Relaxed structures from a DFT study of As on Al's site in Al2O3 (R-3c); As relaxed off the site

They can include metastable forms, forms that only their symmetry keeps from distorting, and reference structures, such as a clean host or a free molecule. Many lattices were held, and may come from another functional.

A supercell with the defect (31 Al, 1 As and 48 O atoms, charge -2), relaxed in r2SCAN:
80
Lattice="-4.7539 -8.2341 0 -9.5079 0 0 -4.7539 -2.7447 -8.6536" pbc="T T T"
Al -9.518 -8.154 -8.452
Al -7.195 -4.164 -8.452
Al -11.811 -4.148 -8.452
Al -14.262 -8.234 -8.403
O -13.409 -9.573 -7.562
O -8.421 -9.309 -7.608
O -11.149 -8.358 -7.564
O -15.849 -8.299 -7.563
O -13.527 -6.825 -7.562
O -8.759 -6.711 -7.58
O -10.943 -5.528 -7.58
O -6.202 -5.476 -7.565
O -13.362 -4.522 -7.608
O -8.823 -4.227 -7.579
O -11.173 -2.631 -7.565
O -6.743 -2.635 -7.606
As -4.753 -2.744 -7.548
Al -11.899 -6.881 -6.712
Al -7.107 -6.865 -6.712
Al -9.517 -2.722 -6.711
Al -9.508 -5.489 -6.253
Al -16.678 -9.623 -6.204
Al -11.853 -9.63 -6.204
Al -14.258 -5.449 -6.205
O -14.988 -9.709 -5.382
O -12.623 -8.126 -5.382
O -7.855 -8.101 -5.388
O -15.176 -6.868 -5.382
O -10.425 -6.852 -5.407
O -12.596 -5.618 -5.388
O -7.869 -5.603 -5.408
O -10.231 -4.015 -5.408
O -8.075 -2.752 -5.387
O -10.34 -9.623 -5.267
O -5.514 -4.144 -5.268
O -12.671 -2.704 -5.266
Al -9.516 -8.227 -4.553
Al -11.875 -4.115 -4.554
Al -7.134 -4.128 -4.554
Al -14.262 -8.234 -4.478
Al -4.754 -2.745 -4.315
Al -11.895 -6.862 -4.075
Al -7.126 -6.87 -4.076
Al -9.504 -2.735 -4.075
O -3.823 -4.111 -3.252
O -6.403 -2.867 -3.252
O -4.037 -1.253 -3.251
O -10.965 -8.19 -3.203
O -6.217 -8.231 -3.22
O -13.528 -6.968 -3.22
O -8.783 -6.957 -3.247
O -11.142 -5.381 -3.248
O -6.44 -5.398 -3.204
O -8.599 -4.127 -3.248
O -11.119 -2.875 -3.203
O -8.78 -1.266 -3.22
Al -9.508 -5.489 -2.4
Al -4.752 -5.477 -2.448
Al -7.122 -1.38 -2.448
Al -2.388 -1.376 -2.448
Al -9.514 -8.247 -1.951
Al -11.893 -4.105 -1.951
Al -7.117 -4.116 -1.951
Al -14.262 -8.234 -1.62
O -7.881 -8.351 -1.129
O -12.491 -8.339 -1.108
O -10.216 -6.749 -1.084
O -5.551 -6.649 -1.111
O -12.798 -5.468 -1.131
O -8.064 -5.473 -1.084
O -10.244 -4.249 -1.084
O -5.479 -4.199 -1.085
O -7.845 -2.652 -1.131
O -3.133 -2.647 -1.084
O -10.482 -1.483 -1.11
O -5.65 -1.389 -1.085
Al -7.206 -6.853 -0.24
Al -11.84 -6.8 -0.241
Al -9.478 -2.814 -0.242
Al -4.754 -2.744 -0.241

A supercell with the defect (63 Al, 1 As and 96 O atoms, charge -2), relaxed in r2SCAN:
160
Lattice="9.5079 -5.4894 -4.3268 0 10.9788 -4.3268 9.5079 5.4894 4.3268" pbc="T T T"
As 9.507 5.489 -7.564
Al 9.506 2.813 -6.209
Al 7.19 6.829 -6.209
Al 11.826 6.826 -6.209
O 8.782 -1.429 -5.422
O 8.58 1.378 -5.412
O 11.174 2.619 -5.4
O 6.188 5.481 -5.4
O 13.531 6.742 -5.412
O 6.411 8.348 -5.412
O 15.862 8.321 -5.422
O 11.16 8.368 -5.4
O 3.878 9.577 -5.422
O 8.746 4.099 -5.251
O 11.092 5.525 -5.251
O 8.684 6.844 -5.251
Al 9.515 0.044 -4.575
Al 4.787 8.206 -4.575
Al 14.22 8.219 -4.575
Al 7.128 4.109 -4.537
Al 11.892 4.119 -4.537
Al 9.502 8.24 -4.537
Al 9.507 5.489 -4.284
Al 9.496 -2.648 -4.131
Al 7.131 1.375 -4.08
Al 11.889 1.38 -4.095
Al 4.757 5.482 -4.095
Al 14.258 5.489 -4.08
Al 16.56 9.548 -4.131
Al 2.466 9.568 -4.131
Al 7.132 9.604 -4.08
Al 11.876 9.607 -4.095
O 10.602 -3.816 -3.294
O 5.493 -1.25 -3.253
O 10.241 -1.206 -3.259
O 12.805 0.002 -3.256
O 10.234 1.285 -3.252
O 3.106 5.377 -3.256
O 17.351 5.383 -3.253
O 5.503 6.963 -3.252
O 3.343 8.202 -3.259
O 12.785 8.22 -3.252
O 0.901 9.194 -3.294
O 14.939 9.472 -3.259
O 12.611 11.089 -3.256
O 17.019 11.09 -3.294
O 5.678 12.336 -3.253
O 7.868 -2.864 -3.246
O 8.048 -0.001 -3.244
O 5.484 1.262 -3.247
O 7.826 2.82 -3.179
O 12.621 2.85 -3.245
O 5.665 4.112 -3.245
O 10.445 4.122 -3.222
O 15.18 4.118 -3.247
O 7.855 5.361 -3.221
O 12.66 5.368 -3.179
O 10.222 6.985 -3.222
O 14.992 6.971 -3.244
O 17.561 8.246 -3.246
O 8.036 8.28 -3.179
O 5.482 9.498 -3.244
O 10.236 9.505 -3.245
O 3.093 11.085 -3.246
O 7.859 11.087 -3.247
Al 7.138 -1.387 -2.396
Al 11.89 -1.39 -2.416
Al 4.761 2.748 -2.408
Al 14.254 2.75 -2.408
Al 9.507 2.775 -2.408
Al 7.157 6.847 -2.408
Al 11.858 6.846 -2.408
Al 2.358 6.866 -2.416
Al 16.647 6.876 -2.396
Al 4.737 10.979 -2.396
Al 9.506 10.97 -2.408
Al 14.274 10.993 -2.416
Al 4.764 -0.007 -1.936
Al 9.51 0.013 -1.929
Al 14.246 0.001 -1.948
Al 2.385 4.13 -1.948
Al 7.153 4.126 -1.916
Al 11.865 4.132 -1.916
Al 16.639 4.129 -1.936
Al 4.763 8.226 -1.929
Al 9.504 8.21 -1.916
Al 14.249 8.23 -1.929
Al 7.12 12.346 -1.936
Al 11.891 12.337 -1.948
O 8.591 -1.354 -1.075
O 13.334 -1.365 -1.086
O 1.786 -0.1 -1.121
O 6.406 -0.11 -1.085
O 11.158 -0.102 -1.092
O 15.879 -0.119 -1.135
O 4.057 1.49 -1.095
O 8.788 1.482 -1.076
O 13.521 1.487 -1.104
O 18.209 1.597 -1.121
O 10.965 2.744 -1.079
O 1.465 2.776 -1.135
O 6.217 2.751 -1.074
O 15.696 2.769 -1.095
O 4.034 4.014 -1.104
O 13.524 4.009 -1.074
O 1.658 5.602 -1.086
O 6.401 5.6 -1.079
O 15.907 5.603 -1.085
O 3.84 6.856 -1.092
O 13.338 6.87 -1.076
O 6.397 8.116 -1.076
O 11.156 8.124 -1.079
O 15.892 8.117 -1.075
O 4.039 9.705 -1.075
O 8.781 9.708 -1.074
O 13.525 9.714 -1.092
O 6.209 10.975 -1.085
O 10.967 10.967 -1.104
O 8.769 12.209 -1.095
O 13.529 12.231 -1.086
O 11.178 13.811 -1.135
O 8.527 14.971 -1.121
O 8.783 4.009 -1.049
O 11.151 5.603 -1.049
O 8.587 6.856 -1.049
Al 11.881 1.373 -0.255
Al 4.756 5.492 -0.255
Al 11.886 9.603 -0.255
Al 2.436 1.444 -0.245
Al 7.141 1.367 -0.248
Al 16.547 1.388 -0.245
Al 14.261 5.502 -0.248
Al 7.12 9.6 -0.248
Al 9.539 13.636 -0.245
Al 9.507 5.489 -0.134
Al 9.509 2.75 0.243
Al 4.797 2.756 0.233
Al 14.23 2.777 0.233
Al 7.134 6.858 0.243
Al 11.879 6.86 0.243
Al 9.495 10.935 0.233
O 10.422 1.36 1.07
O 15.097 1.435 1.074
O 7.844 2.619 1.069
O 12.597 2.638 1.058
O 3.201 2.676 1.074
O 5.493 4.24 1.058
O 10.229 4.212 1.105
O 8.041 5.504 1.105
O 12.825 5.485 1.069
O 5.474 6.762 1.07
O 10.253 6.753 1.105
O 12.626 8.346 1.07
O 7.853 8.365 1.069
O 10.432 9.591 1.058
O 10.224 12.358 1.075
Al 7.138 4.126 1.892
Al 11.872 4.119 1.892
Al 9.512 8.223 1.892
Al 9.507 5.489 2.739

A supercell with the defect (31 Al, 1 As and 48 O atoms, charge -2), relaxed in HSE06:
80
Lattice="-4.7509 -8.2288 0 -9.5018 0 0 -4.7509 -2.7429 -8.6486" pbc="T T T"
Al -9.512 -8.148 -8.453
Al -7.192 -4.161 -8.452
Al -11.805 -4.147 -8.453
Al -14.254 -8.229 -8.401
O -13.4 -9.567 -7.562
O -8.418 -9.307 -7.61
O -11.142 -8.353 -7.565
O -15.84 -8.295 -7.563
O -13.52 -6.82 -7.563
O -8.754 -6.707 -7.581
O -10.937 -5.525 -7.581
O -6.199 -5.472 -7.566
O -13.357 -4.516 -7.611
O -8.819 -4.224 -7.58
O -11.167 -2.63 -7.565
O -6.735 -2.633 -7.608
As -4.751 -2.743 -7.549
Al -11.893 -6.877 -6.714
Al -7.104 -6.861 -6.714
Al -9.512 -2.721 -6.714
Al -9.503 -5.486 -6.254
Al -16.667 -9.617 -6.205
Al -11.847 -9.624 -6.205
Al -14.25 -5.446 -6.206
O -14.979 -9.704 -5.384
O -12.615 -8.121 -5.384
O -7.851 -8.096 -5.39
O -15.168 -6.864 -5.384
O -10.42 -6.848 -5.41
O -12.589 -5.614 -5.39
O -7.865 -5.601 -5.41
O -10.224 -4.012 -5.411
O -8.07 -2.75 -5.39
O -10.334 -9.616 -5.27
O -5.512 -4.141 -5.271
O -12.664 -2.703 -5.269
Al -9.512 -8.222 -4.556
Al -11.867 -4.112 -4.557
Al -7.13 -4.126 -4.557
Al -14.254 -8.229 -4.48
Al -4.752 -2.744 -4.323
Al -11.889 -6.857 -4.077
Al -7.122 -6.866 -4.078
Al -9.498 -2.733 -4.077
O -8.778 -6.952 -3.251
O -11.136 -5.377 -3.252
O -8.594 -4.125 -3.252
O -3.82 -4.109 -3.255
O -6.4 -2.866 -3.255
O -4.036 -1.251 -3.255
O -10.959 -8.185 -3.206
O -6.213 -8.225 -3.223
O -13.52 -6.964 -3.223
O -6.437 -5.396 -3.207
O -11.113 -2.873 -3.206
O -8.775 -1.265 -3.223
Al -4.748 -5.474 -2.454
Al -7.119 -1.381 -2.454
Al -2.388 -1.374 -2.454
Al -9.503 -5.486 -2.404
Al -9.509 -8.242 -1.954
Al -11.887 -4.102 -1.955
Al -7.113 -4.114 -1.955
Al -14.254 -8.229 -1.621
O -12.486 -8.335 -1.112
O -7.878 -8.345 -1.134
O -10.211 -6.745 -1.089
O -5.547 -6.647 -1.114
O -12.79 -5.464 -1.136
O -8.06 -5.47 -1.088
O -10.238 -4.246 -1.089
O -5.476 -4.198 -1.09
O -7.84 -2.651 -1.136
O -3.131 -2.644 -1.089
O -10.476 -1.48 -1.114
O -5.649 -1.389 -1.089
Al -7.203 -6.85 -0.245
Al -11.835 -6.795 -0.246
Al -9.471 -2.812 -0.247
Al -4.752 -2.743 -0.247

A supercell with the defect (31 Al, 1 As and 48 O atoms, charge -2), relaxed in PBEsol:
80
Lattice="-4.7727 -8.2666 0 -9.5455 0 0 -4.7727 -2.7555 -8.6721" pbc="T T T"
Al -9.559 -8.188 -8.474
Al -11.86 -4.162 -8.474
Al -7.221 -4.182 -8.474
Al -14.319 -8.266 -8.423
O -13.457 -9.61 -7.58
O -8.455 -9.345 -7.623
O -11.196 -8.391 -7.586
O -15.914 -8.337 -7.582
O -13.585 -6.848 -7.581
O -8.796 -6.737 -7.602
O -10.986 -5.549 -7.602
O -6.225 -5.5 -7.587
O -13.415 -4.541 -7.624
O -8.858 -4.245 -7.601
As -4.773 -2.755 -7.562
O -11.217 -2.638 -7.587
O -6.771 -2.646 -7.62
Al -11.947 -6.907 -6.734
Al -7.138 -6.893 -6.735
Al -9.554 -2.734 -6.734
Al -9.547 -5.511 -6.27
Al -16.741 -9.66 -6.221
Al -11.904 -9.666 -6.22
Al -14.316 -5.475 -6.222
O -15.047 -9.749 -5.398
O -12.673 -8.157 -5.397
O -7.885 -8.132 -5.403
O -15.239 -6.897 -5.397
O -10.469 -6.879 -5.425
O -12.646 -5.643 -5.403
O -7.9 -5.628 -5.425
O -10.271 -4.03 -5.426
O -8.11 -2.762 -5.402
O -10.378 -9.664 -5.291
O -5.536 -4.157 -5.292
O -12.726 -2.716 -5.29
Al -9.555 -8.26 -4.572
Al -11.922 -4.131 -4.573
Al -7.163 -4.145 -4.573
Al -14.319 -8.267 -4.493
Al -4.774 -2.756 -4.331
Al -11.944 -6.889 -4.086
Al -7.155 -6.898 -4.086
Al -9.542 -2.746 -4.085
O -8.819 -6.986 -3.259
O -11.189 -5.401 -3.26
O -8.632 -4.144 -3.26
O -3.838 -4.125 -3.268
O -6.428 -2.88 -3.267
O -4.056 -1.258 -3.267
O -6.239 -8.262 -3.229
O -11.006 -8.222 -3.217
O -13.583 -6.999 -3.228
O -6.469 -5.417 -3.218
O -11.165 -2.889 -3.216
O -8.818 -1.268 -3.228
Al -4.772 -5.497 -2.464
Al -7.149 -1.387 -2.464
Al -2.4 -1.383 -2.464
Al -9.546 -5.511 -2.412
Al -9.551 -8.279 -1.957
Al -11.941 -4.122 -1.958
Al -7.146 -4.132 -1.958
Al -14.32 -8.267 -1.623
O -12.536 -8.373 -1.117
O -7.911 -8.387 -1.136
O -10.255 -6.775 -1.091
O -5.576 -6.67 -1.12
O -12.853 -5.49 -1.138
O -8.099 -5.493 -1.09
O -10.285 -4.269 -1.091
O -5.501 -4.217 -1.095
O -7.875 -2.66 -1.139
O -3.146 -2.657 -1.095
O -10.528 -1.493 -1.12
O -5.674 -1.395 -1.095
Al -9.516 -2.824 -0.25
Al -4.774 -2.755 -0.25
Al -7.233 -6.882 -0.248
Al -11.89 -6.828 -0.249
